CGe9Si2 (P3m1)

CGe9Si2 was built from SnGe9Si2 (P3m1; itself made from Ge by substitution) by replacing Sn by C.

Method
We optimised the atoms and lattice with plane-wave r2SCAN in our DFT code, keeping the symmetry. For comparison we relaxed it with PBEsol (our DFT code) and the machine-learned potential PET-MAD-S 1.6.

Computing times, on virtual CPUs of a shared AMD EPYC server
Method | k-points | One run
r2SCAN (our DFT code) | 9×9×2 | 86 s on 1 CPU
r2SCAN (GPAW) | 9×9×2 | not given
PBEsol (our DFT code) | 9×9×2 | 44 s on 1 CPU
HSE03 (our DFT code) | 5×5×1 | 57 s on 2 CPUs
HSE06 (our DFT code) | 9×9×2 | 83 s on 8 CPUs
PET-MAD-S 1.6 | n/a | under 1 s on 1 CPU
One run is the wall time to compute the 12-atom cell from scratch, at fixed geometry with those k-points, plus any analysis of its bands, orbitals and charges, which differs between methods.

The formation energy's elemental references include diamond-cubic C. The hardness isn't simulated, but is estimated as 0.151 times the shear modulus, by Teter's empirical rule. In tests on known covalent crystals, that was typically within 20% of the measured hardness, and at times 50% off. It leaves out the hardening of real samples by alloying, dopants and other defects.

Structure
The crystal is trigonal (P3m1). Its primitive cell in extended XYZ format, in Å:
12
Lattice="3.8548 0 0 -1.9274 3.3383 0 0 0 19.1401" pbc="T T T"
Si 1.927 1.113 3.034
Si 0 2.226 9.784
Ge 1.927 1.113 0.638
Ge 0 2.226 3.896
Ge 1.927 1.113 6.489
Ge 1.927 1.113 8.964
Ge 0 2.226 12.191
Ge 1.927 1.113 13.088
Ge 0 2.226 16.429
Ge 1.927 1.113 15.536
Ge 0 2.226 18.875
C 0 2.226 5.917

Properties
Formation energy (eV/atom): r2SCAN gives 0.252, PBEsol gives 0.249, PET-MAD-S 1.6 gives 0.245
Volume per atom (Å³): r2SCAN gives 20.53, PBEsol gives 20.44, PET-MAD-S 1.6 gives 20.54
Bulk modulus (GPa): PBEsol gives 79, PET-MAD-S 1.6 gives 78
Vickers hardness estimate (GPa): PBEsol gives 7.6, PET-MAD-S 1.6 gives 7.4

It has no band gap in r2SCAN. It has none in HSE06 either. The tight-binding model GFN1-xTB disagrees on the volume per atom, giving 22.03 Å³.

Stability
At 0 K, PBEsol finds no imaginary vibration at the zone centre. In r2SCAN it is unstable against its elements.